Relaxed structures: WSnS4

In a sheet of WSnS4, one Sn atom in 6 was replaced by Al or Cr. All runs used one cell of 36 atoms, in which the atoms and the in-plane lattice relaxed.

A sheet of WSnS4, relaxed in r2SCAN:
36
Lattice="-6.2716 10.1268 0 -6.2716 -10.1268 0 0 0 16.1772" pbc="T T F"
S -6.968 -8.439 6.534
S -6.968 -5.063 6.534
S -6.968 -1.688 6.534
S -6.968 1.688 6.534
S -6.968 5.063 6.534
S -6.968 8.439 6.534
S -9.682 -3.376 6.576
S -3.41 -3.376 6.576
S -9.682 0 6.576
S -3.41 0 6.576
S -9.682 3.376 6.576
S -3.41 3.376 6.576
Sn -5.704 -6.751 8.089
W -8.794 -5.063 8.089
Sn -5.704 -3.376 8.089
W -8.794 -1.688 8.089
W -2.522 -1.688 8.089
Sn -11.976 0 8.089
Sn -5.704 0 8.089
W -8.794 1.688 8.089
W -2.522 1.688 8.089
Sn -5.704 3.376 8.089
W -8.794 5.063 8.089
Sn -5.704 6.751 8.089
S -6.968 -8.439 9.643
S -6.968 -5.063 9.643
S -9.682 -3.376 9.601
S -3.41 -3.376 9.601
S -6.968 -1.688 9.643
S -9.682 0 9.601
S -3.41 0 9.601
S -6.968 1.688 9.643
S -9.682 3.376 9.601
S -3.41 3.376 9.601
S -6.968 5.063 9.643
S -6.968 8.439 9.643

A sheet of WSnS4, relaxed in PBEsol:
36
Lattice="-6.2986 9.8607 0 -6.2986 -9.8607 0 0 0 16.1772" pbc="T T F"
S -7.027 -8.217 6.53
S -7.027 -4.93 6.53
S -7.027 -1.643 6.53
S -7.027 1.643 6.53
S -7.027 4.93 6.53
S -7.027 8.217 6.53
S -9.725 -3.287 6.563
S -3.426 -3.287 6.563
S -9.725 0 6.563
S -3.426 0 6.563
S -9.725 3.287 6.563
S -3.426 3.287 6.563
Sn -5.676 -6.574 8.089
W -8.822 -4.93 8.089
Sn -5.676 -3.287 8.089
W -8.822 -1.643 8.089
W -2.524 -1.643 8.089
Sn -11.975 0 8.089
Sn -5.676 0 8.089
W -8.822 1.643 8.089
W -2.524 1.643 8.089
Sn -5.676 3.287 8.089
W -8.822 4.93 8.089
Sn -5.676 6.574 8.089
S -7.027 -8.217 9.647
S -7.027 -4.93 9.647
S -9.725 -3.287 9.614
S -3.426 -3.287 9.614
S -7.027 -1.643 9.647
S -9.725 0 9.614
S -3.426 0 9.614
S -7.027 1.643 9.647
S -9.725 3.287 9.614
S -3.426 3.287 9.614
S -7.027 4.93 9.647
S -7.027 8.217 9.647

A sheet of WSnS4, relaxed in HSE06:
36
Lattice="-6.2405 10.0611 0 -6.2405 -10.0611 0 0 0 16.1772" pbc="T T F"
S -6.932 -8.384 6.543
S -6.932 -5.031 6.543
S -6.932 -1.677 6.543
S -6.932 1.677 6.543
S -6.932 5.031 6.543
S -6.932 8.384 6.543
S -9.633 -3.354 6.581
S -3.393 -3.354 6.581
S -9.633 0 6.581
S -3.393 0 6.581
S -9.633 3.354 6.581
S -3.393 3.354 6.581
Sn -5.677 -6.707 8.089
W -8.752 -5.031 8.089
Sn -5.677 -3.354 8.089
W -8.752 -1.677 8.089
W -2.512 -1.677 8.089
Sn -11.917 0 8.089
Sn -5.677 0 8.089
W -8.752 1.677 8.089
W -2.512 1.677 8.089
Sn -5.677 3.354 8.089
W -8.752 5.031 8.089
Sn -5.677 6.707 8.089
S -6.932 -8.384 9.634
S -6.932 -5.031 9.634
S -9.633 -3.354 9.596
S -3.393 -3.354 9.596
S -6.932 -1.677 9.634
S -9.633 0 9.596
S -3.393 0 9.596
S -6.932 1.677 9.634
S -9.633 3.354 9.596
S -3.393 3.354 9.596
S -6.932 5.031 9.634
S -6.932 8.384 9.634

A sheet of WSnS4, relaxed in HSEsol:
36
Lattice="-6.1728 9.968 0 -6.1728 -9.968 0 0 0 16.1772" pbc="T T F"
S -6.848 -8.307 6.548
S -6.848 -4.984 6.548
S -6.848 -1.661 6.548
S -6.848 1.661 6.548
S -6.848 4.984 6.548
S -6.848 8.307 6.548
S -9.537 -3.323 6.583
S -3.364 -3.323 6.583
S -9.537 0 6.583
S -3.364 0 6.583
S -9.537 3.323 6.583
S -3.364 3.323 6.583
Sn -5.61 -6.645 8.089
W -8.664 -4.984 8.089
Sn -5.61 -3.323 8.089
W -8.664 -1.661 8.089
W -2.491 -1.661 8.089
Sn -11.783 0 8.089
Sn -5.61 0 8.089
W -8.664 1.661 8.089
W -2.491 1.661 8.089
Sn -5.61 3.323 8.089
W -8.664 4.984 8.089
Sn -5.61 6.645 8.089
S -6.848 -8.307 9.629
S -6.848 -4.984 9.629
S -9.537 -3.323 9.594
S -3.364 -3.323 9.594
S -6.848 -1.661 9.629
S -9.537 0 9.594
S -3.364 0 9.594
S -6.848 1.661 9.629
S -9.537 3.323 9.594
S -3.364 3.323 9.594
S -6.848 4.984 9.629
S -6.848 8.307 9.629

Al substituting for Sn in a sheet of WSnS4, 1 in 6, relaxed in r2SCAN (doubtful: the result may have an error that comes from the set-up or the analysis):
36
Lattice="-6.3207 9.9948 0 -6.3207 -9.9948 0 0 0 16.1772" pbc="T T F"
S -7.168 -8.407 6.295
S -7.272 -5.002 6.348
S -7.272 5 6.348
S -7.168 8.405 6.295
S -7.381 -1.65 6.42
S -7.381 1.648 6.42
S -9.917 -3.371 6.844
S -3.548 -3.283 6.795
S -3.583 -0.001 6.757
S -3.548 3.281 6.795
S -9.917 3.369 6.844
S -10.189 -0.001 7.028
Sn -5.966 -6.732 7.662
Sn -5.939 -3.33 7.701
Al -12.505 -0.001 7.706
Sn -5.953 -0.001 7.731
Sn -5.939 3.328 7.701
Sn -5.966 6.73 7.662
W -2.48 -1.599 8.246
W -2.48 1.597 8.246
W -8.838 -5.049 8.293
W -8.838 5.047 8.293
W -8.905 -1.673 8.355
W -8.905 1.671 8.355
S -6.581 -8.411 9.386
S -6.662 -5.034 9.435
S -6.662 5.032 9.435
S -6.581 8.409 9.386
S -6.723 -1.683 9.482
S -6.723 1.681 9.482
S -3.128 -3.262 9.825
S -3.187 -0.001 9.818
S -3.128 3.26 9.825
S -9.469 -3.389 9.868
S -9.469 3.387 9.868
S -9.395 -0.001 9.961

Al substituting for Sn in a sheet of WSnS4, 1 in 6, relaxed in PBEsol (doubtful: the result may have an error that comes from the set-up or the analysis):
36
Lattice="-6.2781 9.7631 0 -6.2781 -9.7631 0 0 0 16.1772" pbc="T T F"
S -7.01 -8.14 6.266
S -7.01 8.138 6.266
S -7.002 -4.759 6.512
S -3.487 -0.001 6.51
S -7.002 4.757 6.512
S -3.429 -3.262 6.576
S -9.669 -3.23 6.593
S -7.176 -1.57 6.649
S -7.176 1.568 6.649
S -9.669 3.228 6.593
S -3.429 3.26 6.576
S -10.117 -0.001 6.963
Al -12.415 -0.001 7.682
Sn -5.679 -6.551 7.811
Sn -5.679 6.549 7.811
W -2.481 -1.575 8.005
W -2.481 1.572 8.005
W -8.769 -4.897 8.121
W -8.769 4.895 8.121
Sn -5.588 -3.258 8.202
Sn -5.639 -0.001 8.16
Sn -5.588 3.256 8.202
W -8.837 -1.639 8.277
W -8.837 1.636 8.277
S -6.742 -8.248 9.381
S -6.742 8.246 9.381
S -6.953 -4.974 9.62
S -9.751 -3.341 9.649
S -3.291 -3.161 9.632
S -3.329 -0.001 9.591
S -3.291 3.159 9.632
S -9.751 3.339 9.649
S -6.953 4.972 9.62
S -6.973 -1.666 9.76
S -6.973 1.664 9.76
S -9.429 -0.001 9.903

Al substituting for Sn in a sheet of WSnS4, 1 in 6, relaxed in HSE06 (doubtful: the result may have an error that comes from the set-up or the analysis):
36
Lattice="-6.2827 9.9173 0 -6.2827 -9.9173 0 0 0 16.1772" pbc="T T F"
S -7.157 -8.346 6.316
S -7.239 -4.97 6.344
S -7.239 4.968 6.344
S -7.157 8.344 6.316
S -7.326 -1.648 6.384
S -7.326 1.646 6.384
S -3.551 -3.264 6.823
S -3.591 -0.001 6.794
S -3.551 3.261 6.823
S -9.872 -3.337 6.855
S -9.872 3.335 6.855
S -10.119 -0.001 7.024
Sn -5.942 -6.686 7.665
Sn -5.924 -3.313 7.676
Al -12.43 -0.001 7.716
Sn -5.944 -0.001 7.682
Sn -5.924 3.311 7.676
Sn -5.942 6.684 7.665
W -8.788 -4.996 8.3
W -8.843 -1.657 8.343
W -2.476 -1.593 8.273
W -2.476 1.591 8.273
W -8.843 1.655 8.343
W -8.788 4.994 8.3
S -6.54 -8.342 9.393
S -6.596 -4.986 9.419
S -6.632 -1.664 9.437
S -6.632 1.662 9.437
S -6.596 4.984 9.419
S -6.54 8.339 9.393
S -3.092 -3.255 9.848
S -3.153 -0.001 9.847
S -3.092 3.253 9.848
S -9.392 -3.342 9.873
S -9.392 3.34 9.873
S -9.316 -0.001 9.953

Cr substituting for Sn in a sheet of WSnS4, 1 in 6, spin-polarized, relaxed in r2SCAN:
36
Lattice="-6.1446 10.0502 0 -6.1446 -10.0502 0 0 0 16.1772" pbc="T T F"
S -6.776 -5.033 6.53
S -6.968 -1.664 6.535
S -6.968 1.664 6.535
S -6.776 5.033 6.53
S -6.611 -8.491 6.57
S -9.534 -3.445 6.561
S -3.256 -3.257 6.579
S -9.779 0 6.626
S -3.339 0 6.554
S -3.256 3.257 6.579
S -9.534 3.445 6.561
S -6.611 8.491 6.57
Sn -5.555 -6.716 8.089
W -8.599 -5.067 8.089
Sn -5.581 -3.303 8.089
W -8.767 -1.679 8.089
W -2.357 -1.571 8.089
Cr -11.772 0 8.089
Sn -5.665 0 8.089
W -2.357 1.571 8.089
W -8.767 1.679 8.089
Sn -5.581 3.303 8.089
W -8.599 5.067 8.089
Sn -5.555 6.716 8.089
S -6.611 -8.491 9.607
S -6.776 -5.033 9.648
S -9.534 -3.445 9.616
S -3.256 -3.257 9.598
S -6.968 -1.664 9.642
S -9.779 0 9.551
S -3.339 0 9.623
S -6.968 1.664 9.642
S -3.256 3.257 9.598
S -9.534 3.445 9.616
S -6.776 5.033 9.648
S -6.611 8.491 9.607

Cr substituting for Sn in a sheet of WSnS4, 1 in 6, spin-polarized, relaxed in PBEsol:
36
Lattice="-6.0866 9.9032 0 -6.0866 -9.9032 0 0 0 16.1772" pbc="T T F"
S -6.724 -4.963 6.522
S -6.936 -1.634 6.534
S -3.304 0 6.547
S -6.936 1.634 6.534
S -6.724 4.963 6.522
S -6.528 -8.405 6.579
S -9.433 -3.406 6.554
S -3.213 -3.19 6.573
S -9.749 0 6.62
S -3.213 3.19 6.573
S -9.433 3.406 6.554
S -6.528 8.405 6.579
Sn -5.478 -6.617 8.089
W -8.513 -5.001 8.089
Sn -5.504 -3.248 8.089
W -8.716 -1.642 8.089
W -2.319 -1.538 8.089
Cr -11.634 0 8.089
Sn -5.581 0 8.089
W -2.319 1.538 8.089
W -8.716 1.642 8.089
Sn -5.504 3.248 8.089
W -8.513 5.001 8.089
Sn -5.478 6.617 8.089
S -6.528 -8.405 9.598
S -9.433 -3.406 9.623
S -3.213 -3.19 9.604
S -6.936 -1.634 9.643
S -9.749 0 9.557
S -3.304 0 9.63
S -6.936 1.634 9.643
S -3.213 3.19 9.604
S -9.433 3.406 9.623
S -6.528 8.405 9.598
S -6.724 -4.963 9.655
S -6.724 4.963 9.655

Cr substituting for Sn in a sheet of WSnS4, 1 in 6, spin-polarized, relaxed in HSE06:
36
Lattice="-6.1243 9.99 0 -6.1243 -9.99 0 0 0 16.1772" pbc="T T F"
S -6.755 -4.999 6.537
S -6.92 -1.658 6.542
S -6.92 1.658 6.542
S -6.755 4.999 6.537
S -6.598 -8.423 6.57
S -9.503 -3.408 6.566
S -3.259 -3.259 6.583
S -9.712 0 6.621
S -3.318 0 6.561
S -3.259 3.259 6.583
S -9.503 3.408 6.566
S -6.598 8.423 6.57
Sn -5.552 -6.682 8.089
W -8.577 -5.028 8.089
Sn -5.579 -3.3 8.089
W -8.726 -1.665 8.089
W -2.363 -1.581 8.089
Cr -11.727 0 8.089
Sn -5.662 0 8.089
W -2.363 1.581 8.089
W -8.726 1.665 8.089
Sn -5.579 3.3 8.089
W -8.577 5.028 8.089
Sn -5.552 6.682 8.089
S -6.598 -8.423 9.607
S -6.755 -4.999 9.64
S -9.503 -3.408 9.611
S -3.259 -3.259 9.594
S -6.92 -1.658 9.635
S -9.712 0 9.556
S -3.318 0 9.616
S -6.92 1.658 9.635
S -3.259 3.259 9.594
S -9.503 3.408 9.611
S -6.755 4.999 9.64
S -6.598 8.423 9.607

Cr substituting for Sn in a sheet of WSnS4, 1 in 6, spin-polarized, relaxed in HSEsol:
36
Lattice="-6.0451 9.8946 0 -6.0451 -9.8946 0 0 0 16.1772" pbc="T T F"
S -6.659 -4.953 6.542
S -6.659 4.953 6.542
S -6.512 -8.352 6.576
S -9.381 -3.371 6.566
S -3.228 -3.227 6.586
S -6.809 -1.641 6.55
S -9.605 0 6.621
S -3.297 0 6.565
S -6.809 1.641 6.55
S -3.228 3.227 6.586
S -9.381 3.371 6.566
S -6.512 8.352 6.576
Sn -5.472 -6.621 8.089
W -8.473 -4.974 8.089
Sn -5.492 -3.272 8.089
W -8.623 -1.64 8.089
W -2.338 -1.563 8.089
Cr -11.576 0 8.089
Sn -5.576 0 8.089
W -8.623 1.64 8.089
W -2.338 1.563 8.089
Sn -5.492 3.272 8.089
W -8.473 4.974 8.089
Sn -5.472 6.621 8.089
S -6.512 -8.352 9.601
S -6.659 -4.953 9.635
S -9.381 -3.371 9.611
S -3.228 -3.227 9.591
S -6.809 -1.641 9.627
S -9.605 0 9.556
S -3.297 0 9.613
S -6.809 1.641 9.627
S -3.228 3.227 9.591
S -9.381 3.371 9.611
S -6.659 4.953 9.635
S -6.512 8.352 9.601
